Relaxed structures: LiRh2Si2

In LiRh2Si2, one Si atom in 12 was replaced by Ge, In or Sb. All runs used one cell of 30 atoms, in which the atoms and the lattice relaxed.

Ge substituting for Si in LiRh2Si2 (P4/mbm), 1 in 12, relaxed in r2SCAN:
{"group": "Amm2", "cell": {"a": 8.236, "b": 9.876, "c": 9.936}, "sites": [["Ge", "2a", 0, 0, 0.1485], ["Li", "4d", 0, 0.2487, 0.7507], ["Li", "8f", 0.3334, 0.2498, 0.2499], ["Rh", "2b", 0.5, 0, 0.35], ["Rh", "2b", 0.5, 0, 0.6489], ["Rh", "4c", 0.1668, 0, 0.6495], ["Rh", "4c", 0.1687, 0, 0.3548], ["Rh", "4e", 0.5, 0.1487, 0.0002], ["Rh", "8f", 0.168, 0.1505, 0.9971], ["Si", "2a", 0, 0, 0.8531], ["Si", "4c", 0.3338, 0, 0.8538], ["Si", "4c", 0.3347, 0, 0.1452], ["Si", "4d", 0, 0.1454, 0.5012], ["Si", "8f", 0.3344, 0.1456, 0.5002]]}

Ge substituting for Si in LiRh2Si2 (P4/mbm), 1 in 12, relaxed in PBE:
{"group": "Amm2", "cell": {"a": 8.304, "b": 9.937, "c": 9.997}, "sites": [["Ge", "2a", 0, 0, 0.1488], ["Li", "4d", 0, 0.2484, 0.7507], ["Li", "8f", 0.3334, 0.2498, 0.2499], ["Rh", "2b", 0.5, 0, 0.3497], ["Rh", "2b", 0.5, 0, 0.649], ["Rh", "4c", 0.1668, 0, 0.6497], ["Rh", "4c", 0.1689, 0, 0.355], ["Rh", "4e", 0.5, 0.1488, 0.0005], ["Rh", "8f", 0.1681, 0.1508, 0.9967], ["Si", "2a", 0, 0, 0.8529], ["Si", "4c", 0.334, 0, 0.8535], ["Si", "4c", 0.3343, 0, 0.1455], ["Si", "4d", 0, 0.1456, 0.5014], ["Si", "8f", 0.3345, 0.1459, 0.5003]]}

In substituting for Si in LiRh2Si2 (P4/mbm), 1 in 12, relaxed in r2SCAN:
{"group": "Amm2", "cell": {"a": 8.301, "b": 9.887, "c": 10.019}, "sites": [["In", "2a", 0, 0, 0.149], ["Li", "4d", 0, 0.2421, 0.7514], ["Li", "8f", 0.3336, 0.2485, 0.2501], ["Rh", "2b", 0.5, 0, 0.3487], ["Rh", "2b", 0.5, 0, 0.6512], ["Rh", "4c", 0.167, 0, 0.6514], ["Rh", "4c", 0.1752, 0, 0.3631], ["Rh", "4e", 0.5, 0.1472, 0.0055], ["Rh", "8f", 0.1719, 0.1567, 0.9861], ["Si", "2a", 0, 0, 0.8531], ["Si", "4c", 0.3321, 0, 0.1454], ["Si", "4c", 0.337, 0, 0.8547], ["Si", "4d", 0, 0.1432, 0.5009], ["Si", "8f", 0.3389, 0.145, 0.5021]]}

In substituting for Si in LiRh2Si2 (P4/mbm), 1 in 12, relaxed in PBE:
{"group": "Amm2", "cell": {"a": 8.366, "b": 9.948, "c": 10.086}, "sites": [["In", "2a", 0, 0, 0.1494], ["Li", "4d", 0, 0.242, 0.7513], ["Li", "8f", 0.3337, 0.2485, 0.2501], ["Rh", "2b", 0.5, 0, 0.3484], ["Rh", "2b", 0.5, 0, 0.6514], ["Rh", "4c", 0.1669, 0, 0.6516], ["Rh", "4c", 0.1754, 0, 0.3634], ["Rh", "4e", 0.5, 0.1472, 0.0057], ["Rh", "8f", 0.172, 0.1569, 0.9856], ["Si", "2a", 0, 0, 0.8528], ["Si", "4c", 0.3318, 0, 0.1458], ["Si", "4c", 0.337, 0, 0.8543], ["Si", "4d", 0, 0.1435, 0.501], ["Si", "8f", 0.339, 0.1453, 0.5022]]}

Sb substituting for Si in LiRh2Si2 (P4/mbm), 1 in 12, relaxed in r2SCAN:
{"group": "Amm2", "cell": {"a": 8.276, "b": 9.908, "c": 10.067}, "sites": [["Li", "4d", 0, 0.2416, 0.7542], ["Li", "8f", 0.3338, 0.249, 0.2497], ["Rh", "2b", 0.5, 0, 0.3488], ["Rh", "2b", 0.5, 0, 0.6484], ["Rh", "4c", 0.167, 0, 0.6499], ["Rh", "4c", 0.1714, 0, 0.3624], ["Rh", "4e", 0.5, 0.148, 0.0002], ["Rh", "8f", 0.1698, 0.1527, 0.9913], ["Sb", "2a", 0, 0, 0.1507], ["Si", "2a", 0, 0, 0.8498], ["Si", "4c", 0.3354, 0, 0.8518], ["Si", "4c", 0.3407, 0, 0.1445], ["Si", "4d", 0, 0.1448, 0.5038], ["Si", "8f", 0.3372, 0.1456, 0.5013]]}

Sb substituting for Si in LiRh2Si2 (P4/mbm), 1 in 12, relaxed in PBE:
{"group": "Amm2", "cell": {"a": 8.345, "b": 9.967, "c": 10.129}, "sites": [["Li", "4d", 0, 0.2415, 0.7541], ["Li", "8f", 0.3338, 0.2489, 0.2496], ["Rh", "2b", 0.5, 0, 0.3484], ["Rh", "2b", 0.5, 0, 0.6484], ["Rh", "4c", 0.1669, 0, 0.6502], ["Rh", "4c", 0.1716, 0, 0.3628], ["Rh", "4e", 0.5, 0.148, 0.0004], ["Rh", "8f", 0.17, 0.1529, 0.9909], ["Sb", "2a", 0, 0, 0.151], ["Si", "2a", 0, 0, 0.8496], ["Si", "4c", 0.3356, 0, 0.8514], ["Si", "4c", 0.3402, 0, 0.1449], ["Si", "4d", 0, 0.1451, 0.5039], ["Si", "8f", 0.3373, 0.1459, 0.5013]]}
